Relaxed structures: La2FeRhGe4

Biaxial strain was applied to La2FeRhGe4 in the (010) plane. Positive strain is tensile. Indices refer to the conventional cell of the ordered crystal (Amm2). The atoms and the rest of the lattice relaxed, so that the only stress is the imposed one.

La2FeRhGe4 (Amm2), relaxed in PBEsol (VASP):
{"group": "Amm2", "cell": {"a": 4.157, "b": 4.202, "c": 17.766}, "sites": [["Fe", "2a", 0, 0, 0.3564], ["Ge", "2a", 0, 0, 0.6438], ["Ge", "2a", 0, 0, 0.7906], ["Ge", "2b", 0.5, 0, 0.4211], ["Ge", "2b", 0.5, 0, 0.5672], ["La", "2a", 0, 0, 0.9993], ["La", "2b", 0.5, 0, 0.2126], ["Rh", "2b", 0.5, 0, 0.8559]]}

La2FeRhGe4 (Amm2), -0.75% biaxial strain in the (010) plane, relaxed in r2SCAN (VASP):
{"group": "Amm2", "cell": {"a": 4.149, "b": 4.287, "c": 17.775}, "sites": [["Fe", "2a", 0, 0, 0.3556], ["Ge", "2a", 0, 0, 0.6444], ["Ge", "2a", 0, 0, 0.7914], ["Ge", "2b", 0.5, 0, 0.4198], ["Ge", "2b", 0.5, 0, 0.5665], ["La", "2a", 0, 0, 0.9999], ["La", "2b", 0.5, 0, 0.2125], ["Rh", "2b", 0.5, 0, 0.8569]]}

La2FeRhGe4 (Amm2), -0.75% biaxial strain in the (010) plane, relaxed in PBEsol (VASP):
{"group": "Amm2", "cell": {"a": 4.125, "b": 4.23, "c": 17.633}, "sites": [["Fe", "2a", 0, 0, 0.3556], ["Ge", "2a", 0, 0, 0.6442], ["Ge", "2a", 0, 0, 0.7902], ["Ge", "2b", 0.5, 0, 0.4211], ["Ge", "2b", 0.5, 0, 0.5668], ["La", "2a", 0, 0, 0.9999], ["La", "2b", 0.5, 0, 0.2125], ["Rh", "2b", 0.5, 0, 0.8567]]}

La2FeRhGe4 (Amm2), +0.75% biaxial strain in the (010) plane, relaxed in r2SCAN (VASP):
{"group": "Amm2", "cell": {"a": 4.212, "b": 4.236, "c": 18.044}, "sites": [["Fe", "2a", 0, 0, 0.357], ["Ge", "2a", 0, 0, 0.6435], ["Ge", "2a", 0, 0, 0.7923], ["Ge", "2b", 0.5, 0, 0.4197], ["Ge", "2b", 0.5, 0, 0.5674], ["La", "2a", 0, 0, 0.999], ["La", "2b", 0.5, 0, 0.2126], ["Rh", "2b", 0.5, 0, 0.8555]]}

La2FeRhGe4 (Amm2), +0.75% biaxial strain in the (010) plane, relaxed in PBEsol (VASP):
{"group": "Amm2", "cell": {"a": 4.188, "b": 4.175, "c": 17.899}, "sites": [["Fe", "2a", 0, 0, 0.6429], ["Ge", "2a", 0, 0, 0.209], ["Ge", "2a", 0, 0, 0.3565], ["Ge", "2b", 0.5, 0, 0.4325], ["Ge", "2b", 0.5, 0, 0.5789], ["La", "2a", 0, 0, 0.0011], ["La", "2b", 0.5, 0, 0.7873], ["Rh", "2b", 0.5, 0, 0.1448]]}

La2FeRhGe4 (Amm2), +1.5% biaxial strain in the (010) plane, relaxed in r2SCAN (VASP):
{"group": "Amm2", "cell": {"a": 4.244, "b": 4.213, "c": 18.178}, "sites": [["Fe", "2a", 0, 0, 0.3576], ["Ge", "2a", 0, 0, 0.6431], ["Ge", "2a", 0, 0, 0.7929], ["Ge", "2b", 0.5, 0, 0.4196], ["Ge", "2b", 0.5, 0, 0.5678], ["La", "2a", 0, 0, 0.9986], ["La", "2b", 0.5, 0, 0.2126], ["Rh", "2b", 0.5, 0, 0.8548]]}

La2FeRhGe4 (Amm2), +1.5% biaxial strain in the (010) plane, relaxed in PBEsol (VASP):
{"group": "Amm2", "cell": {"a": 4.219, "b": 4.15, "c": 18.033}, "sites": [["Fe", "2a", 0, 0, 0.6421], ["Ge", "2a", 0, 0, 0.2086], ["Ge", "2a", 0, 0, 0.3568], ["Ge", "2b", 0.5, 0, 0.4322], ["Ge", "2b", 0.5, 0, 0.5789], ["La", "2a", 0, 0, 0.0016], ["La", "2b", 0.5, 0, 0.7873], ["Rh", "2b", 0.5, 0, 0.1456]]}

La2FeRhGe4 (Amm2), +1.5% biaxial strain in the (010) plane, other dimensions held, relaxed in r2SCAN (VASP):
{"group": "Amm2", "cell": {"a": 4.244, "b": 4.261, "c": 18.178}, "sites": [["Fe", "2a", 0, 0, 0.3571], ["Ge", "2a", 0, 0, 0.6435], ["Ge", "2a", 0, 0, 0.7931], ["Ge", "2b", 0.5, 0, 0.4191], ["Ge", "2b", 0.5, 0, 0.5674], ["La", "2a", 0, 0, 0.9987], ["La", "2b", 0.5, 0, 0.2127], ["Rh", "2b", 0.5, 0, 0.8554]]}

La2FeRhGe4 (Amm2), +1.5% biaxial strain in the (010) plane, other dimensions held, relaxed in PBEsol (VASP):
{"group": "Amm2", "cell": {"a": 4.219, "b": 4.202, "c": 18.033}, "sites": [["Fe", "2a", 0, 0, 0.3572], ["Ge", "2a", 0, 0, 0.6436], ["Ge", "2a", 0, 0, 0.7918], ["Ge", "2b", 0.5, 0, 0.4204], ["Ge", "2b", 0.5, 0, 0.5674], ["La", "2a", 0, 0, 0.9986], ["La", "2b", 0.5, 0, 0.2129], ["Rh", "2b", 0.5, 0, 0.8551]]}
